Relaxed structures from a DFT study of As on O's site in Cu2O (Pn-3m)

They can include metastable forms and reference structures, such as a clean host or a free molecule. Learned potentials proposed many of the starting structures, and made any amorphous part.

A periodic cell (AsCu80O39, atomic moments summing to 0.9 μB), relaxed in r2SCAN:
120
Lattice="4.2466 8.4931 8.4931 8.4931 -4.2466 8.4931 4.2466 8.4931 -8.4931" pbc="T T T"
Cu 6.252 7.52 -6.313
Cu 4.291 8.419 -4.283
Cu 6.415 10.745 -4.256
Cu 6.427 6.099 -4.05
O 5.319 9.583 -3.282
O 5.187 5.14 -3.099
Cu 6.339 8.515 -2.179
Cu 8.376 10.693 -2.196
Cu 4.147 6.286 -2.108
Cu 8.485 6.293 -2.096
Cu 6.35 4.173 -2.044
O 7.366 7.406 -1.123
O 7.307 11.686 -1.083
O 3.069 3.133 -1.035
Cu 1.546 2.186 -0.282
Cu 10.571 6.437 -0.061
Cu 6.412 2.131 0.039
Cu 4.163 4.203 -0.002
Cu 8.589 4.272 0.045
Cu 6.323 6.34 -0.036
Cu 8.406 8.464 -0.035
Cu 6.282 10.583 -0.033
Cu 10.529 10.561 -0.023
Cu 8.411 12.674 -0.006
Cu 0.416 0.006 0.461
O 5.271 5.272 1.032
O 5.242 9.517 1.042
O 5.293 1.112 1.082
O 9.654 5.348 1.105
O 9.497 9.48 1.051
O 9.557 13.612 1.073
Cu 12.582 6.47 1.565
As 1.931 1.237 1.789
Cu 8.54 2.168 2.075
Cu 6.386 4.262 2.1
Cu 4.251 6.353 2.127
Cu 8.533 6.379 2.137
Cu 10.615 8.438 2.093
Cu 6.326 8.479 2.104
Cu 8.425 10.556 2.09
Cu 10.646 12.572 2.13
Cu 8.438 14.662 2.125
Cu 4.358 2.306 2.169
Cu 2.198 4.338 2.182
Cu 10.707 4.253 2.154
O 11.739 7.347 3.061
O 7.343 11.64 3.11
O 11.693 3.08 3.188
O 7.513 3.251 3.156
O 7.43 7.444 3.152
O 11.754 11.59 3.218
O 3.343 3.398 3.313
O 3.386 -1.449 3.451
Cu 12.735 8.448 4.149
Cu 8.426 -0.028 4.2
Cu 10.575 2.074 4.236
Cu 6.359 2.229 4.161
Cu 8.544 4.32 4.237
Cu 10.662 6.384 4.192
Cu 8.478 8.509 4.234
Cu 6.308 10.596 4.221
Cu 4.279 -0.108 4.309
Cu 6.391 6.475 4.318
Cu 10.624 10.57 4.255
Cu 8.393 12.631 4.255
Cu 12.811 12.63 4.326
Cu 4.328 4.47 4.405
O 5.199 1.227 5.17
O 13.727 9.556 5.243
O 9.491 1.017 5.276
O 9.573 5.4 5.305
O 9.508 9.575 5.329
O 5.296 9.577 5.376
O 13.865 13.696 5.413
O 5.352 5.531 5.503
Cu 6.226 0.141 6.239
Cu 8.383 -2.048 6.282
Cu 8.419 2.086 6.32
Cu 10.592 4.267 6.336
Cu 12.726 6.367 6.292
Cu 14.77 8.49 6.31
Cu 10.556 -0.04 6.358
Cu 8.504 6.424 6.402
Cu 10.576 8.498 6.37
Cu 8.415 10.618 6.388
Cu 12.738 10.617 6.375
Cu 6.353 4.326 6.452
Cu 6.354 8.528 6.476
Cu 4.314 6.578 6.609
Cu 14.986 12.793 6.572
O 7.255 -0.967 7.267
O 7.362 3.123 7.413
O 11.599 3.162 7.406
O 11.673 7.421 7.385
O 7.409 7.405 7.505
O 11.753 11.69 7.5
O 16.113 11.918 7.746
Cu 8.398 -0.017 8.381
Cu 10.618 6.346 8.44
Cu 12.723 8.523 8.425
Cu 10.564 2.067 8.472
Cu 8.47 4.164 8.455
Cu 12.681 4.206 8.467
Cu 6.364 6.243 8.514
Cu 8.44 8.517 8.562
Cu 14.965 10.723 8.556
O 9.524 0.945 9.501
O 9.6 5.206 9.466
O 13.806 9.6 9.458
Cu 14.832 8.506 10.529
Cu 8.518 2.033 10.597
Cu 10.652 4.186 10.586
Cu 12.68 6.344 10.592
Cu 10.575 8.488 10.597
Cu 8.622 6.126 10.715
O 11.711 3.184 11.712
O 11.6 7.386 11.658
Cu 10.598 2.125 12.728
Cu 12.738 4.259 12.795
Cu 10.612 6.291 12.785

A periodic cell (AsCu36O17, charge -1), relaxed in r2SCAN:
54
Lattice="0 -4.2466 -8.4931 -8.4931 0 4.2466 -4.2466 8.4931 0" pbc="T T T"
O -3.357 1.315 -7.518
Cu -2.358 0.272 -6.405
Cu -4.292 -2.136 -6.272
Cu -4.4 2.285 -6.32
Cu -6.297 -0.094 -6.222
Cu -6.445 4.31 -6.188
O -1.32 -0.727 -5.292
O -9.421 3.144 -5.325
O -5.465 -1.304 -5.121
O -5.515 3.139 -5.081
Cu -10.663 2.196 -4.362
Cu -2.184 -1.99 -4.274
Cu -8.591 -0.101 -4.274
Cu -4.4 -0.077 -4.251
Cu -8.425 4.242 -4.203
Cu -4.316 4.257 -4.187
Cu -6.509 1.97 -4.111
Cu -6.466 -2.525 -4.031
O -3.297 1.123 -3.379
O -7.314 5.316 -3.171
O -7.562 0.865 -3.101
As -12.078 4.764 -2.676
Cu -2.247 0.035 -2.331
Cu -4.287 6.392 -2.275
Cu -8.688 -1.757 -2.157
Cu -4.235 2.146 -2.193
Cu -4.075 -2.044 -2.109
Cu -6.405 -0.13 -2.061
Cu -6.243 4.257 -2.113
Cu -9.914 4.505 -2.086
Cu -8.39 2.082 -2.01
O -5.434 7.45 -1.308
O -5.131 -0.979 -1.028
O -5.224 3.161 -1.037
O -9.276 3.183 -0.855
Cu -6.287 6.406 -0.074
Cu -8.527 0.116 -0.045
Cu -6.254 2.104 0.045
Cu -10.57 2.184 -0.015
Cu -2.095 2.201 -0.006
Cu -4.24 4.314 -0.017
Cu -10.467 6.406 -0.029
Cu -4.137 0.105 0.07
Cu -8.215 4.259 0.161
O -7.326 0.998 1.033
O -11.627 5.373 0.966
O -3.111 1.187 1.147
O -7.139 5.354 1.163
Cu -8.434 2.075 2.047
Cu -10.616 4.272 2.02
Cu -6.246 -0.046 2.099
Cu -8.305 6.362 2.154
O -9.575 3.15 3.024
Cu -8.28 0.062 3.648

A periodic cell (AsCu80O39, charge -1), relaxed in r2SCAN:
120
Lattice="4.2466 8.4931 8.4931 8.4931 -4.2466 8.4931 4.2466 8.4931 -8.4931" pbc="T T T"
As 4.928 8.971 -6.911
Cu 6.444 10.578 -4.288
Cu 6.447 6.372 -4.201
O 5.32 9.522 -3.266
O 5.267 5.386 -3.196
Cu 6.339 4.298 -2.178
Cu 8.501 6.372 -2.153
Cu 6.36 8.488 -2.168
Cu 4.192 6.378 -2.093
Cu 8.531 10.67 -2.12
Cu 6.417 12.724 -2.115
Cu 2.09 4.021 -1.914
O 7.408 7.416 -1.1
O 7.472 11.691 -1.025
O 3.083 2.928 -0.835
Cu 8.501 4.278 -0.054
Cu 6.331 6.341 -0.072
Cu 8.432 8.516 -0.053
Cu 4.172 4.112 0.049
Cu 10.642 6.345 -0.034
Cu 4.224 8.435 -0.003
Cu 6.382 10.602 -0.029
Cu 8.485 12.808 0.033
Cu 2.02 1.697 0.196
O 5.435 1.088 1.037
O 5.268 5.269 0.974
O 9.577 5.29 1.036
O 5.323 9.509 0.999
O 9.453 9.658 0.955
O 9.471 13.957 1.07
Cu 6.37 4.259 2.043
Cu 2.859 0.148 2.092
Cu 8.499 2.126 2.091
Cu 4.363 2.167 2.102
Cu 4.229 6.324 2.06
Cu 8.524 6.381 2.073
Cu 6.399 8.492 2.088
Cu 10.485 8.66 2.092
Cu 8.453 10.701 2.089
Cu 10.536 12.853 2.073
Cu 10.488 4.197 2.217
Cu 12.647 6.726 2.152
Cu 8.337 14.908 2.208
O 7.449 3.233 3.117
O 7.507 7.479 3.145
O 11.607 11.775 3.115
O 3.261 3.199 3.18
O 7.421 11.69 3.238
O 3.449 -1.196 3.327
O 11.471 7.694 3.279
O 11.445 3.095 3.363
Cu 6.418 2.192 4.219
Cu 4.307 4.274 4.223
Cu 8.53 4.265 4.193
Cu 6.449 6.417 4.202
Cu 4.284 8.442 4.172
Cu 10.568 10.73 4.224
Cu 8.472 12.803 4.246
Cu 12.726 12.772 4.184
Cu 8.536 -0.135 4.322
Cu 4.41 -0.024 4.338
Cu 12.617 4.186 4.317
Cu 10.547 6.461 4.269
Cu 8.512 8.559 4.25
Cu 12.682 8.605 4.293
Cu 6.391 10.575 4.262
Cu 10.509 1.97 4.435
O 5.394 5.343 5.246
O 5.397 1.157 5.332
O 9.612 5.258 5.296
O 5.344 9.46 5.267
O 13.852 9.549 5.33
O 9.542 9.654 5.318
O 13.803 13.822 5.25
O 9.542 0.837 5.508
Cu 8.524 -2.197 6.327
Cu 6.427 4.277 6.319
Cu 4.224 6.304 6.282
Cu 12.784 6.361 6.294
Cu 10.627 8.559 6.338
Cu 12.755 10.644 6.325
Cu 14.8 12.677 6.278
Cu 6.421 0.023 6.353
Cu 8.494 2.014 6.447
Cu 10.626 4.177 6.385
Cu 8.567 6.323 6.363
Cu 6.434 8.433 6.358
Cu 8.433 10.565 6.465
O 11.717 7.446 7.334
O 15.813 11.55 7.288
O 11.684 11.739 7.344
O 7.449 -1.108 7.365
O 7.455 3.2 7.387
O 7.541 7.4 7.426
O 11.6 3.101 7.519
Cu 4.394 8.544 7.92
Cu 6.33 2.193 8.429
Cu 8.524 4.256 8.437
Cu 10.679 6.364 8.393
Cu 12.761 8.464 8.45
Cu 10.68 10.642 8.42
Cu 6.369 6.421 8.472
Cu 8.61 8.479 8.489
Cu 14.816 10.556 8.455
Cu 8.421 -0.076 8.552
Cu 10.541 2.026 8.569
O 9.641 5.292 9.461
O 9.454 1.002 9.639
O 13.785 9.506 9.56
Cu 8.421 2.177 10.597
Cu 10.638 4.204 10.559
Cu 8.65 6.288 10.639
Cu 12.784 6.336 10.563
Cu 10.747 8.52 10.579
Cu 10.55 -0.054 10.683
Cu 14.864 8.504 10.66
O 11.686 3.144 11.631
O 11.748 7.403 11.637
Cu 10.649 2.096 12.726
Cu 10.662 6.367 12.702

A periodic cell (AsCu36O17, charge -1), relaxed in r2SCAN:
54
Lattice="0 -4.2466 -8.4931 -8.4931 0 4.2466 -4.2466 8.4931 0" pbc="T T T"
O -3.196 1.139 -7.488
Cu -4.093 -2.156 -6.528
Cu -2.181 0.136 -6.36
Cu -4.183 2.26 -6.409
Cu -6.316 4.205 -6.382
O -4.992 -0.896 -5.578
O -9.557 3.203 -5.35
O -5.207 3.273 -5.274
O -1.27 -0.828 -5.114
Cu -6.1 -1.925 -4.497
Cu -8.539 -0.052 -4.295
Cu -4.183 0.164 -4.336
Cu -10.616 2.16 -4.3
Cu -6.297 2.162 -4.335
Cu -8.478 4.224 -4.295
Cu -2.208 -2.078 -4.181
Cu -4.147 4.348 -4.242
O -7.391 1.056 -3.397
As -7.431 -3.151 -3.243
O -3.247 1.193 -3.153
O -7.444 5.246 -3.199
Cu -6.383 -0.025 -2.315
Cu -4.308 -2.168 -2.208
Cu -2.282 -0.016 -2.189
Cu -8.343 2.01 -2.179
Cu -4.267 6.325 -2.205
Cu -4.289 2.219 -2.092
Cu -6.37 4.228 -2.145
Cu -8.702 -1.876 -1.964
Cu -10.384 4.095 -1.947
O -5.556 7.229 -1.296
O -5.353 -1.044 -1.203
O -9.303 2.954 -0.958
O -5.327 3.244 -1.025
Cu -4.478 8.3 -0.224
Cu -4.324 -0.057 -0.077
Cu -6.508 6.273 -0.084
Cu -10.611 6.394 -0.108
Cu -8.483 0.084 0.049
Cu -2.127 1.983 -0.038
Cu -6.333 2.138 0.012
Cu -4.212 4.292 -0.037
Cu -10.548 2.126 0.077
Cu -8.422 4.155 0.083
O -3.172 0.872 0.981
O -7.387 1.114 1.077
O -7.468 5.306 1.119
O -11.551 5.367 1.078
Cu -6.24 4.331 2.036
Cu -6.346 0.037 2.108
Cu -10.582 4.235 2.122
Cu -8.516 6.38 2.128
Cu -8.483 2.093 2.184
O -9.621 3.119 3.19

A periodic cell (AsCu80O39, charge -1), relaxed in r2SCAN:
120
Lattice="4.2466 8.4931 8.4931 8.4931 -4.2466 8.4931 4.2466 8.4931 -8.4931" pbc="T T T"
Cu 6.47 6.323 -4.16
Cu 4.262 8.519 -4.22
Cu 6.383 10.657 -4.228
O 5.346 9.572 -3.166
O 5.287 5.375 -3.146
Cu 6.354 4.269 -2.134
Cu 8.497 6.353 -2.09
Cu 4.267 6.463 -2.084
Cu 6.371 8.501 -2.095
Cu 8.48 10.665 -2.06
Cu 6.379 12.729 -2.109
O 3.393 3.443 -1.254
O 7.397 7.392 -1.055
O 7.431 11.72 -0.996
Cu 2.33 2.345 -0.2
Cu 6.33 2.119 -0.005
Cu 8.447 4.183 -0.008
Cu 4.31 4.391 -0.001
Cu 10.594 6.28 0.001
Cu 8.454 8.476 -0.032
Cu 10.592 10.634 -0.012
Cu 6.347 6.398 0.069
Cu 6.387 10.64 0.052
Cu 8.521 12.76 0.054
O 9.489 9.58 0.99
As 1.068 1.06 1.08
O 5.273 1.08 1.073
O 9.529 5.207 1.054
O 5.333 9.592 1.121
O 9.592 13.827 1.089
O 5.284 5.395 1.173
Cu 4.208 2.149 2.134
Cu 8.444 2.09 2.148
Cu 10.624 4.206 2.143
Cu 8.487 6.301 2.087
Cu 6.394 8.498 2.135
Cu 8.491 10.635 2.108
Cu 10.646 12.748 2.125
Cu 6.32 4.256 2.156
Cu 4.208 6.446 2.211
Cu 10.491 8.596 2.153
Cu 6.395 12.711 2.203
Cu 8.536 14.888 2.164
Cu 2.362 -0.191 2.346
Cu 12.518 6.586 2.339
O 7.477 7.416 3.136
O 3.171 3.242 3.195
O 7.389 3.176 3.168
O 11.699 3.185 3.233
O 7.495 11.675 3.235
O 11.702 11.683 3.182
O 3.478 -1.256 3.379
O 11.423 7.647 3.395
Cu 8.461 0.011 4.239
Cu 8.48 4.198 4.226
Cu 4.264 4.279 4.228
Cu 6.423 6.392 4.225
Cu 8.478 8.491 4.231
Cu 10.623 10.64 4.237
Cu 12.761 12.736 4.249
Cu 10.603 2.147 4.261
Cu 6.34 2.157 4.268
Cu 10.498 6.397 4.342
Cu 12.674 8.588 4.325
Cu 6.405 10.632 4.275
Cu 8.518 12.799 4.26
Cu 4.384 -0.022 4.367
O 9.485 1.11 5.278
O 9.524 5.213 5.335
O 5.373 5.314 5.261
O 9.561 9.545 5.27
O 5.331 9.599 5.336
O 13.841 9.568 5.328
O 13.801 13.827 5.304
O 5.337 1.139 5.406
Cu 10.652 0.137 6.289
Cu 4.214 6.274 6.296
Cu 8.576 10.697 6.286
Cu 14.779 12.673 6.321
Cu 8.478 -2.126 6.406
Cu 6.362 0.011 6.43
Cu 8.45 2.133 6.382
Cu 10.64 4.231 6.4
Cu 6.387 4.269 6.368
Cu 8.489 6.327 6.367
Cu 12.787 6.393 6.374
Cu 6.393 8.512 6.373
Cu 10.612 8.522 6.37
Cu 12.724 10.608 6.361
O 15.708 11.425 7.27
O 7.409 3.199 7.443
O 7.456 7.423 7.403
O 11.718 7.479 7.392
O 11.627 11.653 7.401
O 7.382 -1.096 7.464
O 11.705 3.236 7.507
Cu 16.771 12.521 8.326
Cu 10.661 6.407 8.428
Cu 8.461 -0.028 8.503
Cu 10.605 2.166 8.514
Cu 8.51 4.25 8.451
Cu 12.762 4.303 8.549
Cu 6.384 6.394 8.491
Cu 8.489 8.509 8.471
Cu 12.735 8.484 8.531
Cu 14.761 10.481 8.504
O 9.63 5.295 9.447
O 9.533 1.072 9.518
O 13.77 9.479 9.667
Cu 10.588 0.017 10.599
Cu 8.495 2.136 10.588
Cu 10.649 4.285 10.586
Cu 8.647 6.291 10.621
Cu 10.602 8.524 10.608
Cu 12.754 6.402 10.656
O 11.649 3.278 11.741
O 11.654 7.454 11.668
Cu 10.611 2.154 12.747
Cu 12.747 4.318 12.774
Cu 10.647 6.386 12.768

A periodic cell (AsCu80O39, charge -1), relaxed in r2SCAN:
120
Lattice="4.2466 8.4931 8.4931 8.4931 -4.2466 8.4931 4.2466 8.4931 -8.4931" pbc="T T T"
Cu 6.341 6.47 -4.41
Cu 6.344 10.655 -4.304
Cu 4.233 8.462 -4.232
O 5.42 5.374 -3.254
O 5.273 9.603 -3.215
Cu 2.211 4.301 -2.175
Cu 6.464 4.321 -2.152
Cu 6.329 8.52 -2.178
Cu 8.38 10.619 -2.212
Cu 4.328 6.37 -2.147
Cu 8.469 6.38 -2.143
Cu 6.361 12.722 -2.103
O 3.461 3.376 -1.215
O 7.39 7.459 -1.124
O 7.409 11.643 -1.041
Cu 10.539 6.464 -0.114
Cu 8.482 8.484 -0.056
Cu 6.482 2.164 0.025
Cu 8.601 4.268 0.02
Cu 4.431 4.365 -0.033
Cu 6.417 6.399 0.016
Cu 4.265 8.427 0.042
Cu 6.364 10.568 0.018
Cu 8.52 12.671 -0.004
Cu 2.831 2.07 0.05
Cu 8.613 16.469 0.083
O 9.545 9.536 1.01
O 9.599 13.756 1.005
O 5.417 1.084 1.062
O 9.712 5.292 1.062
O 5.327 9.497 1.09
O 5.42 5.354 1.151
Cu 1.922 0.289 1.787
Cu 4.316 2.15 2.112
Cu 2.142 4.24 2.088
Cu 10.768 4.214 2.132
Cu 8.599 6.327 2.094
Cu 6.426 8.45 2.126
Cu 10.579 8.504 2.133
Cu 8.522 10.564 2.141
Cu 10.668 12.732 2.094
Cu 8.524 14.797 2.093
Cu 8.549 2.041 2.157
Cu 6.475 4.236 2.151
Cu 4.307 6.383 2.185
Cu 6.43 12.634 2.209
Cu 12.768 6.212 2.601
O 2.96 -0.924 2.892
O 7.523 7.389 3.147
O 7.499 3.127 3.196
O 11.716 3.061 3.231
O 3.233 3.222 3.175
O 11.726 11.675 3.161
O 11.561 7.516 3.321
O 7.513 11.601 3.274
Cu 4.032 0.063 4.003
Cu 6.298 2.123 4.156
Cu 4.298 4.267 4.235
Cu 6.463 6.364 4.236
Cu 8.549 8.452 4.242
Cu 10.684 10.596 4.228
Cu 8.601 12.737 4.242
Cu 12.759 12.731 4.249
Cu 8.48 -0.071 4.264
Cu 10.605 2.041 4.269
Cu 8.553 4.159 4.28
Cu 10.58 6.363 4.339
Cu 4.278 8.505 4.308
Cu 12.697 8.541 4.312
Cu 6.395 10.577 4.322
O 5.086 1.109 5.087
O 9.498 1.022 5.328
O 5.395 5.305 5.284
O 9.64 9.504 5.282
O 13.823 9.565 5.329
O 13.792 13.793 5.328
O 9.606 5.193 5.365
O 5.305 9.565 5.398
Cu 6.154 0.093 6.164
Cu 8.372 -2.055 6.308
Cu 4.245 6.291 6.317
Cu 8.669 10.694 6.274
Cu 8.485 2.101 6.415
Cu 10.666 4.144 6.431
Cu 6.418 4.253 6.38
Cu 8.565 6.31 6.384
Cu 12.726 6.352 6.414
Cu 10.648 8.448 6.401
Cu 6.425 8.491 6.409
Cu 12.772 10.65 6.384
Cu 14.828 12.668 6.353
O 7.227 -0.9 7.235
O 15.819 11.493 7.347
O 7.541 7.415 7.42
O 11.741 11.748 7.444
O 11.728 3.084 7.485
O 7.457 3.204 7.464
O 11.668 7.385 7.503
Cu 8.358 0.049 8.379
Cu 6.41 6.366 8.45
Cu 10.601 2.045 8.502
Cu 6.387 2.119 8.49
Cu 8.599 8.499 8.486
Cu 14.841 10.466 8.491
Cu 8.508 4.247 8.556
Cu 10.599 6.341 8.573
Cu 12.758 8.422 8.555
As 9.147 -2.602 8.944
O 9.501 0.981 9.512
O 13.85 9.429 9.636
O 9.538 5.302 9.657
Cu 8.509 2.093 10.584
Cu 12.756 6.306 10.642
Cu 8.39 6.432 10.556
Cu 10.651 8.453 10.614
Cu 10.628 4.24 10.685
O 11.725 3.193 11.721
O 11.678 7.369 11.675
Cu 10.654 2.105 12.747
Cu 10.628 6.331 12.763

A periodic cell (AsCu36O17, charge +1), relaxed in r2SCAN:
54
Lattice="0 -4.2466 -8.4931 -8.4931 0 4.2466 -4.2466 8.4931 0" pbc="T T T"
O -3.071 0.922 -7.466
Cu -4.121 -2.06 -6.549
Cu -4.126 2.034 -6.413
Cu -6.224 4.202 -6.357
Cu -2.165 -0.049 -6.202
O -5.12 -0.787 -5.699
O -9.54 3.069 -5.429
O -5.177 3.107 -5.33
Cu -6.394 -1.802 -4.798
O -1.329 -0.945 -4.834
Cu -8.474 -0.017 -4.348
Cu -4.253 0.104 -4.34
Cu -10.513 1.971 -4.305
Cu -6.338 2.1 -4.333
Cu -8.571 4.103 -4.277
Cu -4.276 4.239 -4.206
Cu -2.148 1.983 -4.089
Cu -12.235 3.833 -4.055
Cu -2.474 -2.058 -3.948
O -7.452 1.088 -3.29
O -7.851 5.29 -3.09
As -7.209 -2.779 -3.008
O -3.298 0.987 -3.044
Cu -10.632 3.715 -2.323
Cu -4.339 2.193 -2.152
Cu -4.829 -2.185 -2.143
Cu -8.506 2.028 -2.118
Cu -6.602 4.348 -2.14
Cu -2.086 0.107 -1.988
Cu -6.436 0.187 -2.048
Cu -4.279 6.455 -2.05
Cu -8.67 -1.989 -1.592
O -5.375 3.363 -1.205
O -5.45 -0.914 -0.95
O -9.58 2.969 -0.959
O -5.15 7.658 -0.962
Cu -6.324 2.23 -0.107
Cu -8.514 4.154 -0.071
Cu -4.224 4.287 -0.108
Cu -6.286 6.515 -0.088
Cu -4.136 -0.032 -0.016
Cu -2.051 2.106 0.003
Cu -10.783 6.511 0.097
Cu -8.547 0.095 0.257
O -7.469 5.4 0.76
O -3.044 0.991 1.074
O -7.282 1.179 1.063
O -11.783 5.348 1.119
Cu -6.299 4.436 1.796
Cu -8.504 6.346 1.931
Cu -6.307 0.028 2.114
Cu -8.428 2.193 2.084
Cu -10.687 4.252 2.105
O -9.586 3.183 3.114

A periodic cell (AsCu80O39, charge +1), relaxed in r2SCAN:
120
Lattice="4.2466 8.4931 8.4931 8.4931 -4.2466 8.4931 4.2466 8.4931 -8.4931" pbc="T T T"
Cu 6.501 6.274 -4.193
Cu 4.318 8.483 -4.17
Cu 6.313 10.728 -4.195
O 5.382 5.233 -3.195
O 5.334 9.598 -3.115
Cu 6.438 4.219 -2.07
Cu 8.552 6.314 -2.09
Cu 4.38 6.366 -2.141
Cu 6.388 8.483 -2.099
Cu 8.456 10.599 -2.142
O 3.417 3.522 -1.386
O 7.416 7.347 -1.082
O 7.385 11.636 -1.076
Cu 2.198 2.491 -0.442
Cu 4.333 4.41 -0.074
Cu 10.65 6.366 0.032
Cu 8.502 8.388 -0.034
Cu 10.619 10.532 -0.028
Cu 6.356 10.595 0.033
Cu 8.526 12.595 -0.006
Cu 6.284 2.143 0.089
Cu 8.579 4.213 0.094
Cu 6.367 6.357 0.057
Cu 4.323 8.504 0.061
O 9.558 9.458 1.011
O 9.653 13.59 1.045
O 5.113 1.114 1.075
O 9.691 5.253 1.134
As 1.357 1.374 1.237
O 5.296 5.351 1.165
O 5.331 9.574 1.161
Cu 2.101 -0.641 1.905
Cu 3.872 2.105 2.04
Cu 8.507 10.554 2.046
Cu 8.527 2.095 2.091
Cu 6.388 4.259 2.142
Cu 8.544 6.289 2.135
Cu 6.435 12.733 2.067
Cu 8.625 14.685 2.139
Cu 10.813 4.22 2.157
Cu 4.253 6.422 2.227
Cu 6.395 8.471 2.167
Cu 10.692 12.588 2.182
Cu 10.497 8.501 2.255
Cu 12.621 6.537 2.585
O 7.43 3.134 3.133
O 7.497 11.66 3.11
O 3.303 -1.151 3.249
O 11.888 3.125 3.179
O 3.087 3.314 3.203
O 7.442 7.343 3.163
O 11.73 11.626 3.348
O 11.436 7.594 3.532
Cu 8.409 0.06 4.122
Cu 10.68 2.138 4.145
Cu 6.364 2.118 4.225
Cu 8.503 4.124 4.242
Cu 6.432 10.631 4.193
Cu 8.574 12.701 4.184
Cu 4.305 -0.027 4.276
Cu 4.226 4.269 4.269
Cu 6.374 6.327 4.255
Cu 8.471 8.4 4.257
Cu 4.306 8.586 4.328
Cu 12.666 8.622 4.424
Cu 10.629 10.549 4.352
Cu 12.819 12.718 4.352
Cu 10.5 6.329 4.456
O 9.482 1.149 5.129
O 5.319 1.079 5.316
O 5.307 5.3 5.341
O 9.537 9.436 5.336
O 9.534 5.097 5.397
O 5.411 9.638 5.354
O 13.83 9.655 5.394
O 13.922 13.791 5.363
Cu 10.671 0.193 6.13
Cu 8.585 10.701 6.241
Cu 8.453 2.12 6.297
Cu 8.589 -2.048 6.412
Cu 6.377 0.001 6.366
Cu 10.704 4.136 6.422
Cu 6.366 4.215 6.378
Cu 8.485 6.234 6.387
Cu 4.277 6.382 6.411
Cu 6.434 8.511 6.386
Cu 14.861 8.528 6.406
Cu 12.76 6.355 6.488
Cu 10.58 8.431 6.463
Cu 12.75 10.652 6.5
Cu 14.997 12.782 6.454
O 7.429 -1.06 7.436
O 7.415 3.127 7.424
O 7.442 7.349 7.401
O 11.835 3.151 7.47
O 11.681 7.42 7.527
O 16.057 11.738 7.521
O 11.677 11.677 7.584
Cu 8.507 0.042 8.438
Cu 6.434 6.179 8.434
Cu 10.672 2.17 8.499
Cu 8.478 4.174 8.491
Cu 10.617 6.325 8.536
Cu 8.498 8.412 8.47
Cu 12.737 8.522 8.531
Cu 14.921 10.658 8.483
Cu 4.62 8.036 8.752
O 9.508 1.162 9.499
O 9.563 5.212 9.543
O 13.867 9.57 9.524
Cu 12.714 6.406 10.636
Cu 10.462 8.546 10.591
Cu 10.548 0.205 10.678
Cu 8.49 2.143 10.666
Cu 10.649 4.237 10.656
Cu 8.578 6.26 10.68
O 11.579 7.478 11.595
O 11.726 3.269 11.783
Cu 10.656 6.385 12.747
Cu 10.656 2.197 12.82

A periodic cell (AsCu80O39, charge +1), relaxed in r2SCAN:
120
Lattice="4.2466 8.4931 8.4931 8.4931 -4.2466 8.4931 4.2466 8.4931 -8.4931" pbc="T T T"
Cu 6.394 6.465 -4.295
Cu 6.257 10.68 -4.318
O 5.391 5.34 -3.249
O 5.218 9.611 -3.247
Cu 2.276 4.334 -2.18
Cu 6.304 8.55 -2.201
Cu 8.417 10.564 -2.165
Cu 6.465 4.324 -2.143
Cu 4.339 6.377 -2.143
Cu 8.5 6.441 -2.105
O 3.614 3.46 -1.297
O 7.361 7.489 -1.127
O 7.316 11.568 -1.099
Cu 2.626 2.324 -0.211
Cu 6.398 2.159 -0.003
Cu 8.601 4.284 0.036
Cu 4.465 4.424 -0.004
Cu 6.389 6.456 0.042
Cu 8.455 8.493 -0.05
Cu 6.288 10.556 0.035
Cu 10.593 10.607 -0.006
Cu 8.435 12.561 -0.036
Cu 10.771 6.41 0.096
Cu 4.252 8.491 0.07
Cu 8.615 16.353 0.198
As 0.898 1.407 0.778
O 5.257 1.105 0.983
O 9.519 9.53 1.021
O 9.514 13.623 0.998
O 9.716 5.28 1.103
O 5.379 5.445 1.203
O 5.27 9.544 1.176
Cu 1.837 -0.429 1.826
Cu 4.182 2.183 2.016
Cu 8.525 2.059 2.13
Cu 8.573 6.309 2.117
Cu 8.463 10.556 2.125
Cu 10.611 12.7 2.147
Cu 8.485 14.669 2.138
Cu 10.665 4.125 2.173
Cu 6.409 4.278 2.166
Cu 4.286 6.492 2.233
Cu 6.375 8.464 2.169
Cu 10.516 8.568 2.223
Cu 6.397 12.65 2.184
Cu 12.599 6.701 2.393
O 3.114 -0.903 3.112
O 7.439 3.128 3.145
O 7.461 7.349 3.146
O 11.706 3.029 3.225
O 3.163 3.2 3.161
O 7.463 11.605 3.254
O 11.695 11.799 3.318
O 11.461 7.647 3.502
Cu 4.205 0.084 4.193
Cu 6.351 2.11 4.21
Cu 8.511 4.126 4.247
Cu 4.244 4.233 4.226
Cu 12.712 4.206 4.225
Cu 6.408 6.328 4.25
Cu 8.498 8.406 4.225
Cu 8.57 12.724 4.221
Cu 8.455 0.011 4.27
Cu 10.591 2.042 4.304
Cu 10.665 10.626 4.292
Cu 12.781 12.874 4.335
Cu 10.547 6.353 4.411
Cu 12.69 8.65 4.409
Cu 6.382 10.601 4.353
O 9.623 9.437 5.244
O 5.295 1.069 5.284
O 5.325 5.27 5.291
O 9.5 1.021 5.383
O 9.557 5.137 5.361
O 13.863 9.675 5.367
O 13.884 13.901 5.391
O 5.338 9.613 5.501
Cu 8.71 10.661 6.232
Cu 4.2 6.287 6.322
Cu 6.365 0.045 6.374
Cu 8.469 2.11 6.441
Cu 10.659 4.132 6.42
Cu 6.374 4.227 6.372
Cu 8.51 6.237 6.398
Cu 12.694 6.348 6.422
Cu 6.434 8.423 6.37
Cu 10.621 8.435 6.413
Cu 14.839 8.509 6.391
Cu 12.786 10.707 6.444
Cu 14.865 12.731 6.401
Cu 8.614 -2.087 6.691
O 7.45 7.321 7.434
O 15.871 11.569 7.395
O 7.446 -0.909 7.503
O 11.768 3.131 7.478
O 7.422 3.205 7.477
O 11.651 7.393 7.52
O 11.713 11.768 7.493
Cu 8.464 8.492 8.434
Cu 6.366 6.212 8.455
Cu 14.823 10.519 8.473
Cu 8.417 0.228 8.578
Cu 10.644 2.179 8.573
Cu 8.452 4.265 8.568
Cu 10.569 6.361 8.58
Cu 12.721 8.452 8.566
O 9.489 5.329 9.646
O 13.84 9.464 9.607
O 9.54 1.2 9.66
Cu 10.56 8.571 10.578
Cu 10.575 0.055 10.658
Cu 8.521 2.266 10.746
Cu 10.605 4.33 10.706
Cu 8.441 6.444 10.659
Cu 12.703 6.397 10.683
O 11.624 7.521 11.653
O 11.73 3.333 11.764
Cu 10.674 2.237 12.795
Cu 10.625 6.463 12.763
Cu 12.775 4.361 12.878
